Relaxed structures: PdZn

Films of PdZn with (101) faces were cut to different thicknesses. Each has the bulk's composition, and bare surfaces. The in-plane lattice was held at the bulk's, and all atoms relaxed.

The (101) surface of PdZn (P4/mmm), 4.4 Å film, relaxed in PBE:
4
Lattice="4.4773 0 0 0 2.9138 0 0 0 15.213" pbc="T T F"
Zn 0.525 1.457 6.378
Pd 2.764 0 6.656
Pd 0.525 0 8.557
Zn 2.764 1.457 8.835

The (101) surface of PdZn (P4/mmm), 8.9 Å film, relaxed in PBE:
8
Lattice="4.4773 0 0 0 2.9138 0 0 0 19.639" pbc="T T F"
Zn 0.633 1.457 6.379
Pd 2.88 0 6.647
Pd 0.733 0 8.656
Zn 2.987 1.457 8.791
Zn 1.002 1.457 10.848
Pd 3.256 0 10.983
Pd 1.109 0 12.992
Zn 3.356 1.457 13.26

The (101) surface of PdZn (P4/mmm), 13.3 Å film, relaxed in PBE:
12
Lattice="4.4773 0 0 0 2.9138 0 0 0 24.0649" pbc="T T F"
Zn 0.577 1.457 6.398
Pd 2.826 0 6.626
Pd 0.73 0 8.677
Zn 2.984 1.457 8.763
Zn 1.069 1.457 10.885
Pd 3.316 0 10.958
Pd 1.373 0 13.107
Zn 3.62 1.457 13.18
Zn 1.705 1.457 15.302
Pd 3.959 0 15.388
Pd 1.863 0 17.439
Zn 4.112 1.457 17.667

The (101) surface of PdZn (P4/mmm), 17.7 Å film, relaxed in PBE:
16
Lattice="4.4773 0 0 0 2.9138 0 0 0 28.4909" pbc="T T F"
Zn 0.586 1.457 6.404
Pd 2.836 0 6.622
Pd 0.748 0 8.686
Zn 3.001 1.457 8.757
Zn 1.078 1.457 10.891
Pd 3.322 0 10.95
Pd 1.379 0 13.114
Zn 3.626 1.457 13.163
Zn 1.763 1.457 15.327
Pd 4.01 0 15.377
Pd 2.067 0 17.541
Zn 4.311 1.457 17.6
Zn 2.388 1.457 19.734
Pd 0.164 0 19.805
Pd 2.554 0 21.868
Zn 0.326 1.457 22.087
